Relaxed structures: Hf2NbTi3C6

Biaxial strain was applied to Hf2NbTi3C6 in the (001) plane. Positive strain is tensile. Indices refer to the conventional cell of the ordered crystal (C2/m). The atoms and the rest of the lattice relaxed, so that the only stress is the imposed one.

Hf2NbTi3C6 (C2/m), -1.2% biaxial strain in the (001) plane, relaxed in r2SCAN (VASP):
{"group": "C2/m", "cell": {"a": 16.213, "b": 3.123, "c": 5.472, "beta": 108.99}, "sites": [["C", "4i", 0.0803, 0, 0.9197], ["C", "4i", 0.0828, 0.5, 0.4092], ["C", "4i", 0.2483, 0.5, 0.2594], ["Hf", "4i", 0.1666, 0.5, 0.8324], ["Nb", "2c", 0, 0, 0.5], ["Ti", "2b", 0, 0.5, 0], ["Ti", "4i", 0.1659, 0, 0.3335]]}

Hf2NbTi3C6 (C2/m), -1.2% biaxial strain in the (001) plane, relaxed in PBE (GPAW):
{"group": "C2/m", "cell": {"a": 16.244, "b": 3.131, "c": 5.484, "beta": 109.0}, "sites": [["C", "4i", 0.0798, 0, 0.9198], ["C", "4i", 0.0824, 0.5, 0.4084], ["C", "4i", 0.248, 0.5, 0.2608], ["Hf", "4i", 0.1665, 0.5, 0.8321], ["Nb", "2c", 0, 0, 0.5], ["Ti", "2b", 0, 0.5, 0], ["Ti", "4i", 0.1656, 0, 0.3333]]}

Hf2NbTi3C6 (C2/m), -2.4% biaxial strain in the (001) plane, relaxed in r2SCAN (VASP):
{"group": "C2/m", "cell": {"a": 16.016, "b": 3.085, "c": 5.498, "beta": 108.75}, "sites": [["C", "4i", 0.08, 0, 0.9197], ["C", "4i", 0.0831, 0.5, 0.4095], ["C", "4i", 0.2479, 0.5, 0.2592], ["Hf", "4i", 0.1666, 0.5, 0.8324], ["Nb", "2c", 0, 0, 0.5], ["Ti", "2b", 0, 0.5, 0], ["Ti", "4i", 0.1658, 0, 0.3336]]}

Hf2NbTi3C6 (C2/m), -2.4% biaxial strain in the (001) plane, relaxed in PBE (GPAW):
{"group": "C2/m", "cell": {"a": 16.047, "b": 3.093, "c": 5.511, "beta": 108.8}, "sites": [["C", "4i", 0.0796, 0, 0.9198], ["C", "4i", 0.0827, 0.5, 0.4087], ["C", "4i", 0.2477, 0.5, 0.2606], ["Hf", "4i", 0.1665, 0.5, 0.8321], ["Nb", "2c", 0, 0, 0.5], ["Ti", "2b", 0, 0.5, 0], ["Ti", "4i", 0.1656, 0, 0.3335]]}

Hf2NbTi3C6 (C2/m), -3.6% biaxial strain in the (001) plane, relaxed in r2SCAN (VASP):
{"group": "C2/m", "cell": {"a": 15.819, "b": 3.047, "c": 5.527, "beta": 108.56}, "sites": [["C", "4i", 0.0798, 0, 0.9196], ["C", "4i", 0.0834, 0.5, 0.4098], ["C", "4i", 0.2476, 0.5, 0.2591], ["Hf", "4i", 0.1666, 0.5, 0.8324], ["Nb", "2c", 0, 0, 0.5], ["Ti", "2b", 0, 0.5, 0], ["Ti", "4i", 0.1658, 0, 0.3337]]}

Hf2NbTi3C6 (C2/m), -3.6% biaxial strain in the (001) plane, relaxed in PBE (GPAW):
{"group": "C2/m", "cell": {"a": 15.85, "b": 3.055, "c": 5.542, "beta": 108.66}, "sites": [["C", "4i", 0.0794, 0, 0.9198], ["C", "4i", 0.083, 0.5, 0.4091], ["C", "4i", 0.2473, 0.5, 0.2605], ["Hf", "4i", 0.1665, 0.5, 0.832], ["Nb", "2c", 0, 0, 0.5], ["Ti", "2b", 0, 0.5, 0], ["Ti", "4i", 0.1656, 0, 0.3336]]}

Hf2NbTi3C6 (C2/m), -3.6% biaxial strain in the (001) plane, other dimensions held, relaxed in r2SCAN (VASP):
{"group": "C2/m", "cell": {"a": 15.819, "b": 3.047, "c": 5.431, "beta": 108.65}, "sites": [["C", "4i", 0.08, 0, 0.9205], ["C", "4i", 0.0832, 0.5, 0.4088], ["C", "4i", 0.2478, 0.5, 0.2598], ["Hf", "4i", 0.1666, 0.5, 0.8324], ["Nb", "2c", 0, 0, 0.5], ["Ti", "2b", 0, 0.5, 0], ["Ti", "4i", 0.1658, 0, 0.3334]]}

Hf2NbTi3C6 (C2/m), -3.6% biaxial strain in the (001) plane, other dimensions held, relaxed in PBE (GPAW):
{"group": "C2/m", "cell": {"a": 15.85, "b": 3.055, "c": 5.44, "beta": 108.61}, "sites": [["C", "4i", 0.0796, 0, 0.9206], ["C", "4i", 0.0829, 0.5, 0.408], ["C", "4i", 0.2475, 0.5, 0.2612], ["Hf", "4i", 0.1665, 0.5, 0.8321], ["Nb", "2c", 0, 0, 0.5], ["Ti", "2b", 0, 0.5, 0], ["Ti", "4i", 0.1655, 0, 0.3332]]}
